Crystal record: Cu11Al (P-62m)

The starting structure is that of Cu (P6_3/mmc), with 1/12 of the Cu replaced by Al in one ordered arrangement.

The geometry is from r2SCAN (our DFT code, 500 eV cutoff) under symmetry constraints. Single-point runs followed with the hybrid HSE06 (our DFT code). Values from PBEsol (our DFT code) and the machine-learned potential SevenNet-0 follow a separate relaxation.

Computing times, on virtual CPUs of a shared AMD EPYC server
Method | k-points | One run
r2SCAN (our DFT code) | 8×8×4 | 75 s on 1 CPU
r2SCAN (VASP) | 8×8×4 | not given
PBEsol (our DFT code) | 8×8×4 | 52 s on 1 CPU
r2SCAN+D3(BJ) (our DFT code) | 8×8×4 | 45 s on 1 CPU
HSE06 (our DFT code) | 8×8×4 | 63 s on 8 CPUs
HSEsol (our DFT code) | 8×8×4 | 58 s on 8 CPUs
SevenNet-0 | n/a | under 1 s on 1 CPU
One run is the wall time to compute the 12-atom cell from scratch, at fixed geometry with those k-points, plus any analysis of its bands, orbitals and charges, which differs between methods.

HSE06 tends to make a metal's bands too wide and its moments too large, so a GGA is often nearer to measurement. The density of states is a broadened average over interpolated bands, and can be 20% or more from the value at the Fermi level itself.

The crystal is hexagonal (P-62m). Its primitive cell in extended XYZ format, in Å:
12
Lattice="2.2024 3.8147 0 -4.4049 0 0 0 0 8.3226" pbc="T T T"
Al 0 0 4.161
Cu -1.467 2.541 2.064
Cu 0 2.543 4.161
Cu -1.467 2.541 6.258
Cu 0 2.543 0
Cu -1.471 0 2.064
Cu -1.471 0 6.258
Cu 0 0 0
Cu 0.735 1.274 2.064
Cu -2.202 1.272 4.161
Cu 0.735 1.274 6.258
Cu -2.202 1.272 0

Property | r2SCAN | HSE06 | PBEsol | SevenNet-0
Formation energy (eV/atom) | −0.062 | n/a | −0.064 | −0.059
Volume per atom (Å³) | 11.65 | n/a | 11.53 | 12.02
Bulk modulus (GPa) | n/a | n/a | 162 | 136
Density of states within 0.4 eV of E_F (states/eV per atom) | 0.30 | 0.23 | 0.31 | n/a
Highest phonon at Γ (cm⁻¹) | n/a | n/a | 313 | 288

It has no band gap in r2SCAN. It has none in HSE06 or HSEsol either.

At 0 K, PBEsol finds no imaginary vibration at the zone centre.